Computed properties of Zr6SiSb2 (P-62m)

The starting structure is a calculated one from the Open Quantum Materials Database.

How was it computed?
We optimised the atoms and lattice with plane-wave r2SCAN in our DFT code, keeping the symmetry. We then ran the hybrid HSE06 (our DFT code) on the result. For comparison we relaxed it with PBEsol (our DFT code) and the machine-learned potential PET-MAD-S 1.6.

Computing times, on virtual CPUs of a shared AMD EPYC server
Method | k-points | One run
r2SCAN (our DFT code) | 5×5×8 | 48 s on 1 CPU
r2SCAN (VASP) | 5×5×8 | not given
PBEsol (our DFT code) | 5×5×8 | 29 s on 1 CPU
r2SCAN+SOC (our DFT code) | 5×5×8 | 2 min on 1 CPU
HSE06 (our DFT code) | 5×5×8 | 83 s on 6 CPUs
PET-MAD-S 1.6 | n/a | under 1 s on 1 CPU
One run is the wall time to compute the 9-atom cell from scratch, at fixed geometry with those k-points, plus any analysis of its bands, orbitals and charges, which differs between methods.

HSE06 tends to make a metal's bands too wide and its moments too large, so a GGA is often nearer to measurement. The density of states is a broadened average over interpolated bands, and can be 20% or more from the value at the Fermi level itself.

Where are the atoms?
The crystal is hexagonal, P-62m (No. 189), with a = 7.562 Å, c = 3.950 Å. Its sites are Si 1a (0, 0, 0); Zr 3f (0, 0.3956, 0), 3g (0, 0.7587, 1/2); Sb 2d (1/3, 2/3, 1/2).

What is known of its stability?
At 0 K, PBEsol finds no imaginary vibration at the zone centre.

What does the calculation predict?
Property | r2SCAN | HSE06 | PBEsol | PET-MAD-S 1.6
Formation energy (eV/atom) | −0.823 | n/a | −0.790 | −0.823
Volume per atom (Å³) | 21.74 | n/a | 21.08 | 21.91
Bulk modulus (GPa) | n/a | n/a | 126 | 105
Density of states at E_F (states/eV per atom) | 0.37 | 0.28 | 0.44 | n/a
Shear modulus (GPa) | n/a | n/a | 65 | 50
Debye temperature from elasticity (K) | n/a | n/a | 362 | 319
Highest phonon at Γ (cm⁻¹) | n/a | n/a | 422 | 391

It has no band gap in r2SCAN, and the states at the Fermi level are mainly Zr d. It has none in HSE06 either.